Crystal record: CsTlSiCl5Br (Imm2)

CsTlSiCl5Br was modelled from Rb2GeCl5Br (I4mm) by replacing 50% of the Rb by Tl in an ordered pattern, then replacing Rb by Cs, then replacing Ge by Si.

Our DFT code relaxed the cell in HSE06, with our DFT code's soft PAW datasets, plane waves to 420 eV, Gaussian smearing of 0.02 eV. A copy was also relaxed with r2SCAN (our DFT code) and r2SCAN+SOC (our DFT code).

Computing times, on virtual CPUs of a shared AMD EPYC server
Method | k-points | One run
HSE06 (our DFT code) | 5×5×5 | 70 s on 4 CPUs
r2SCAN (our DFT code) | 5×5×5 | 79 s on 1 CPU
r2SCAN+SOC (our DFT code) | 5×5×5 | 2.4 min on 2 CPUs
r2SCANh (VASP) | 2×2×2 | not given
One run is the wall time to compute the 9-atom cell from scratch, at fixed geometry with those k-points, plus any analysis of its bands, orbitals and charges, which differs between methods. Semilocal runs correct the energies, forces and stresses of r2SCANh (VASP) for a coarse k-mesh, and a single run's time leaves them out.

The formation energy's elemental references include the Br2 molecule.

Property | Method and value
Band gap (eV) | HSE06 gives 4.20, r2SCAN gives 3.22, r2SCAN+SOC gives 3.15
Formation energy (eV/atom) | HSE06 gives −1.360, r2SCAN gives −1.483, r2SCAN+SOC gives −1.461
Volume per atom (Å³) | HSE06 gives 30.22, r2SCAN gives 28.73, r2SCAN+SOC gives 28.67
Harmonic-mean electron mass (m_e) | r2SCAN gives 0.579, r2SCAN+SOC gives 0.578

In HSE06 the gap is nearly direct. LDA in the program GPAW disagrees on the volume per atom, giving 25.05 Å³.

At 0 K, HSE06 finds no imaginary vibration at the zone centre, though PBEsol in our DFT code finds a vibration that is very soft or unstable.

data_CsTlSiCl5Br
_symmetry_space_group_name_H-M 'Imm2'
_symmetry_Int_Tables_number 44
_cell_length_a 7.162
_cell_length_b 7.376
_cell_length_c 10.298
_cell_angle_alpha 90
_cell_angle_beta 90
_cell_angle_gamma 90
loop_
_atom_site_label
_atom_site_fract_x
_atom_site_fract_y
_atom_site_fract_z
Cl1 0 0 0.9666
Cl2 0.2814 0.2878 0.2495
Si1 0 0 0.752
Br1 0 0 0.5152
Tl1 0 0.5 0.0033
Cs1 0.5 0 0.0033